Relaxed structures: AlVO4

In AlVO4, one Al atom in 6 was replaced by Zn or Pb. All runs used one cell of 36 atoms, in which the atoms and the lattice relaxed.

Zn substituting for Al in AlVO4 (P63mc), 1 in 6, spin-polarized, relaxed in PBE (VASP):
{"group": "P31m", "cell": {"a": 9.893, "c": 9.343}, "sites": [["Al", "2b", "1/3", "2/3", 0.0641], ["Al", "3c", 0, 0.6635, 0.561], ["O", "1a", 0, 0, 0.2703], ["O", "2b", "1/3", "2/3", 0.2525], ["O", "3c", 0, 0.6522, 0.7486], ["O", "3c", 0, 0.8181, 0.9887], ["O", "3c", 0, 0.8343, 0.5092], ["O", "6d", 0.1635, 0.659, 0.9996], ["O", "6d", 0.1687, 0.6654, 0.4954], ["V", "1a", 0, 0, 0.4497], ["V", "2b", "1/3", "2/3", 0.4359], ["V", "3c", 0, 0.6574, 0.9333], ["Zn", "1a", 0, 0, 0.0637]]}

Pb substituting for Al in AlVO4 (P63mc), 1 in 6, spin-polarized, relaxed in PBE (VASP):
{"group": "P31m", "cell": {"a": 9.87, "c": 9.508}, "sites": [["Al", "2b", "1/3", "2/3", 0.0659], ["Al", "3c", 0, 0.6559, 0.5654], ["O", "1a", 0, 0, 0.3087], ["O", "2b", "1/3", "2/3", 0.2507], ["O", "3c", 0, 0.6123, 0.7455], ["O", "3c", 0, 0.8146, 0.9462], ["O", "3c", 0, 0.8338, 0.5445], ["O", "6d", 0.1623, 0.6569, 0.002], ["O", "6d", 0.17, 0.6695, 0.4889], ["Pb", "1a", 0, 0, 0.0692], ["V", "1a", 0, 0, 0.4873], ["V", "2b", "1/3", "2/3", 0.431], ["V", "3c", 0, 0.6432, 0.9232]]}
